Magnetic moments of ErFe4Ge2 (Pnnm)

The starting structure is Materials Project mp-20480.

Method
VASP relaxed the atoms and the lattice in PBE, with PBE PAW potentials (Fe_pv, Ge_d, Er_3), a 520 eV cutoff, Gaussian smearing of 0.1 eV and 4×4×7 k-points along the computed cell's own vectors. The spins are collinear and spin–orbit coupling is left out, so no moment has an orbital part. An atom's moment is the part within a sphere round it, so the atoms' moments needn't add up to the cell's. In a test, such moments on V to Ni lay typically 0.2 to 0.4 μB from measured ordered moments. In a test, a search of spin orders like the one below ended with antiparallel spins for three in four known antiferromagnets, and with parallel ones for seven in eight ferromagnets.

Computing times, on virtual CPUs of a shared server
Method | k-points | Work | Runs | Total CPU time
PBE (VASP) | 4×4×7 | 1 cell of 14 atoms, relaxed | 6 | 16 h
A total includes any relaxation, mostly from another method's geometry, and further runs for band edges, spin states, other properties or references, whose cells and meshes can differ.

The 4f electrons of Er are frozen in the core, as in Er³⁺, so no computed moment includes theirs. By Hund's rules the free ion has 9 μB, from spin and orbit together, and a crystal's field can lower that. The PBE formation energy is against the pure elements, each relaxed by the same method, and has no fitted corrections. In a test on known compounds, such values lay typically 0.05 eV per atom from measured enthalpies, and over 0.18 in one case of ten. It doesn't show whether the crystal is stable against other compounds.

Results
Property | Method and value
Net spin moment of the 14-atom cell, without the 4f electrons of Er | PBE gives 16.34 μB
Formation energy | PBE gives −0.321 eV/atom
Volume | PBE gives 14.67 Å³ per atom

In PBE the state given has parallel spins, and no gap or one of under 0.1 eV. Its spins started with sizes of 3 μB on Fe. The crystal was first relaxed from a start with parallel spins, and two other patterns of signs were then tried at that geometry. The first state is the one given. The nearest other had antiparallel spins that cancel, and lay 26 meV per atom of Fe above it. An order that wasn't tried may lie lower. The relaxation kept the symmetry of the atoms and their starting spins. Any distortions of under 0.02 Å were then averaged out.

Structure
The crystal is orthorhombic (Pnnm). Its 14-atom cell in extended XYZ format, in Å:
14
Lattice="6.603 0 0 0 7.6188 0 0 0 4.0812" pbc="T T T"
Fe 2.886 1.142 0
Fe 5.665 4.755 0
Fe 0.415 4.952 2.041
Fe 3.717 6.476 0
Fe 4.24 0.946 2.041
Fe 6.188 2.667 2.041
Fe 0.938 2.864 0
Fe 2.363 6.673 2.041
Ge 1.631 1.399 2.041
Ge 4.972 6.219 2.041
Ge 4.933 2.41 0
Ge 1.67 5.209 0
Er 3.302 3.809 2.041
Er 0 0 0

Spin moments in μB, without the 4f electrons of Er, in the same order of atoms:
PBE: 2.06 2.23 2.06 2.06 2.23 2.06 2.23 2.23 −0.07 −0.07 −0.07 −0.07 −0.17 −0.17